Computed properties of In4GaAs2Sb3 (Cm)

This crystal was modelled from In4AlAs2Sb3 (Cm; itself made from InSb by substitution) by replacing Al by Ga.

Method
We optimised the atoms and lattice with plane-wave PBEsol in VASP, keeping the symmetry. For comparison we relaxed it with the machine-learned potential PET-OMat-S+D3(BJ).

Computing times, on virtual CPUs of a shared server
Method | k-points | One run
PBEsol (VASP) | 5×5×5 | 4.8 min on 2 CPUs
r2SCAN+rVV10 (VASP) | 5×5×5 | 8.4 min on 4 CPUs
PET-OMat-S+D3(BJ) | n/a | under 1 s on 1 CPU
One run is the wall time to compute the 10-atom cell from scratch, at fixed geometry with those k-points, plus any analysis of its bands, orbitals and charges, which differs between methods.

Structure
data_In4GaAs2Sb3
_symmetry_space_group_name_H-M 'Cm'
_symmetry_Int_Tables_number 8
_cell_length_a 14.673
_cell_length_b 4.444
_cell_length_c 10.855
_cell_angle_alpha 90
_cell_angle_beta 119.68
_cell_angle_gamma 90
loop_
_atom_site_label
_atom_site_fract_x
_atom_site_fract_y
_atom_site_fract_z
Ga1 0.8077 0 0.1985
As1 0.9929 0 0.2563
As2 0.6004 0 0.6461
In1 0.0036 0 0.0201
In2 0.5904 0 0.396
In3 0.192 0 0.7895
In4 0.4059 0 0.5965
Sb1 0.7962 0 0.4347
Sb2 0.4018 0 0.8522
Sb3 0.2089 0 0.0601

Ga has 1 As at 2.47 and 3 Sb at 2.65 to 2.67 Å.

Stability
At 0 K, PET-OMat-S+D3(BJ) finds no imaginary vibration in a supercell of 80 atoms.

Properties
Property | Method and value
Formation energy (eV/atom) | PBEsol gives −0.119, PET-OMat-S+D3(BJ) gives −0.091
Volume per atom (Å³) | PBEsol gives 30.75, PET-OMat-S+D3(BJ) gives 31.07
Bulk modulus (GPa) | PET-OMat-S+D3(BJ) gives 47

It has no band gap in PBEsol.